Relaxed structures: HfZrTi2N4

In HfZrTi2N4, every Zr atom was replaced by Mo or Ru. Each began in the structure of HfZrTi2N4, and the atoms and the lattice relaxed within its symmetry.

HfMoTi2N4 (P4mm), unstable to distortion according to a learned potential, relaxed in PBEsol:
{"group": "P4mm", "cell": {"a": 3.053, "c": 8.61}, "sites": [["Hf", "1b", 0.5, 0.5, 0.2519], ["Mo", "1a", 0, 0, 0.5095], ["N", "1a", 0, 0, 0.2435], ["N", "1a", 0, 0, 0.7539], ["N", "1b", 0.5, 0.5, 0.5076], ["N", "1b", 0.5, 0.5, 0.9941], ["Ti", "1a", 0, 0, 0.9894], ["Ti", "1b", 0.5, 0.5, 0.75]]}

HfRuTi2N4 (P4mm), relaxed in PBEsol:
{"group": "P4mm", "cell": {"a": 3.061, "c": 8.535}, "sites": [["Hf", "1b", 0.5, 0.5, 0.2624], ["N", "1a", 0, 0, 0.2432], ["N", "1a", 0, 0, 0.7495], ["N", "1b", 0.5, 0.5, 0.5135], ["N", "1b", 0.5, 0.5, 0.9959], ["Ru", "1a", 0, 0, 0.5013], ["Ti", "1a", 0, 0, 0.9893], ["Ti", "1b", 0.5, 0.5, 0.745]]}

HfRuTi2N4 (P4mm), held on the lattice of HfZrTi2N4, relaxed in r2SCAN:
{"group": "P4mm", "cell": {"a": 3.13, "c": 8.822}, "sites": [["Hf", "1b", 0.5, 0.5, 0.2664], ["N", "1a", 0, 0, 0.2467], ["N", "1a", 0, 0, 0.7511], ["N", "1b", 0.5, 0.5, 0.5107], ["N", "1b", 0.5, 0.5, 0.9946], ["Ru", "1a", 0, 0, 0.5068], ["Ti", "1a", 0, 0, 0.9858], ["Ti", "1b", 0.5, 0.5, 0.7379]]}

HfRuTi2N4 (P4mm), held on the lattice of HfZrTi2N4, relaxed in PBEsol:
{"group": "P4mm", "cell": {"a": 3.11, "c": 8.748}, "sites": [["Hf", "1b", 0.5, 0.5, 0.2651], ["N", "1a", 0, 0, 0.2462], ["N", "1a", 0, 0, 0.7503], ["N", "1b", 0.5, 0.5, 0.5112], ["N", "1b", 0.5, 0.5, 0.9945], ["Ru", "1a", 0, 0, 0.5064], ["Ti", "1a", 0, 0, 0.9863], ["Ti", "1b", 0.5, 0.5, 0.7401]]}
